Relaxed structures: Mg3Ga

Films of Mg3Ga were cut with (111) or (311) faces. Each has the bulk's composition, and bare surfaces. The in-plane lattice was held at the bulk's, and all atoms relaxed.

The (111) surface of Mg3Ga (Pm-3m), 12.4 Å film, relaxed in r2SCAN:
20
Lattice="6.1014 0 0 -3.0507 5.284 0 0 0 22.9526" pbc="T T F"
Mg 0 1.783 6.423
Mg -1.507 4.393 6.423
Mg 1.507 4.393 6.423
Ga 3.051 1.761 6.573
Mg 1.523 0.879 8.974
Mg 4.578 0.879 8.974
Ga 0 3.523 8.958
Mg 3.051 3.525 8.974
Ga 0 0 11.476
Mg 3.051 0 11.476
Mg -1.525 2.642 11.476
Mg 1.525 2.642 11.476
Mg 0 1.759 13.978
Ga 3.051 1.761 13.995
Mg -1.528 4.405 13.978
Mg 1.528 4.405 13.978
Ga 0 3.523 16.38
Mg 1.544 0.891 16.529
Mg 4.557 0.891 16.529
Mg 3.051 3.501 16.529

The (111) surface of Mg3Ga (Pm-3m), 12.4 Å film, relaxed in PBEsol:
20
Lattice="6.1 0 0 -3.05 5.2828 0 0 0 22.9526" pbc="T T F"
Mg 0 1.78 6.412
Mg -1.508 4.393 6.412
Mg 1.508 4.393 6.412
Ga 3.05 1.761 6.581
Mg 1.522 0.878 8.97
Mg 4.578 0.878 8.97
Ga 0 3.522 8.966
Mg 3.05 3.526 8.97
Ga 0 0 11.476
Mg 3.05 0 11.476
Mg -1.525 2.641 11.476
Mg 1.525 2.641 11.476
Mg 0 1.757 13.982
Ga 3.05 1.761 13.986
Mg -1.528 4.404 13.982
Mg 1.528 4.404 13.982
Ga 0 3.522 16.371
Mg 1.542 0.89 16.541
Mg 4.558 0.89 16.541
Mg 3.05 3.503 16.541

The (311) surface of Mg3Ga (Pm-3m), 11.7 Å film, relaxed in r2SCAN:
36
Lattice="10.5679 0 0 -1.7613 5.8417 0 0 0 23.3952" pbc="T T F"
Mg 2.64 0.796 6.544
Ga 1.283 3.573 6.765
Mg 7.512 0.638 6.899
Mg 6.613 3.62 6.899
Mg 3.792 4.33 7.226
Mg -0.171 1.524 7.803
Mg -1.061 4.477 7.803
Ga 5.014 1.512 7.852
Mg 2.509 2.36 9.171
Mg 7.941 2.394 9.224
Mg 1.634 5.262 9.171
Ga 7.115 5.332 9.212
Mg 6.136 0.218 10.189
Mg 5.234 3.21 10.189
Mg 0.862 0.26 10.541
Ga -0.012 3.183 10.543
Ga 3.523 1.062 11.698
Mg 8.807 1.062 11.698
Mg 2.642 3.983 11.698
Mg 7.926 3.983 11.698
Mg 6.183 1.864 12.854
Ga 5.296 4.783 12.852
Mg 0.91 1.906 13.206
Mg 0.05 4.756 13.206
Ga 8.737 2.634 14.183
Mg 3.65 2.704 14.224
Mg 2.775 5.606 14.224
Mg 7.911 5.572 14.171
Ga 2.031 0.612 15.543
Mg 7.216 0.6 15.592
Mg 6.345 3.489 15.592
Mg 1.492 3.636 16.169
Mg 10.102 1.486 16.496
Mg 9.239 4.346 16.496
Ga 4.001 4.393 16.63
Mg 4.405 1.328 16.851

The (311) surface of Mg3Ga (Pm-3m), 11.7 Å film, relaxed in PBEsol:
36
Lattice="10.5655 0 0 -1.7609 5.8403 0 0 0 23.3952" pbc="T T F"
Mg 2.675 0.806 6.53
Ga 1.329 3.586 6.769
Mg 7.548 0.656 6.857
Mg 6.652 3.626 6.857
Mg 3.842 4.344 7.267
Mg -0.151 1.527 7.771
Mg -1.043 4.484 7.771
Ga 5.046 1.521 7.869
Mg 2.521 2.361 9.171
Mg 7.953 2.398 9.209
Mg 1.645 5.266 9.171
Ga 7.116 5.331 9.202
Mg 6.144 0.223 10.208
Mg 5.243 3.211 10.208
Mg 0.861 0.26 10.518
Ga -0.009 3.183 10.52
Ga 3.522 1.062 11.698
Mg 8.805 1.062 11.698
Mg 2.641 3.982 11.698
Mg 7.924 3.982 11.698
Mg 6.182 1.864 12.877
Ga 5.292 4.781 12.876
Mg 0.899 1.901 13.187
Mg 0.039 4.753 13.187
Ga 8.733 2.633 14.193
Mg 3.637 2.698 14.224
Mg 2.762 5.603 14.224
Mg 7.896 5.566 14.186
Ga 1.998 0.602 15.526
Mg 7.195 0.597 15.624
Mg 6.326 3.48 15.624
Mg 1.44 3.62 16.128
Mg 10.062 1.468 16.538
Mg 9.196 4.338 16.538
Ga 3.954 4.378 16.626
Mg 4.369 1.317 16.865
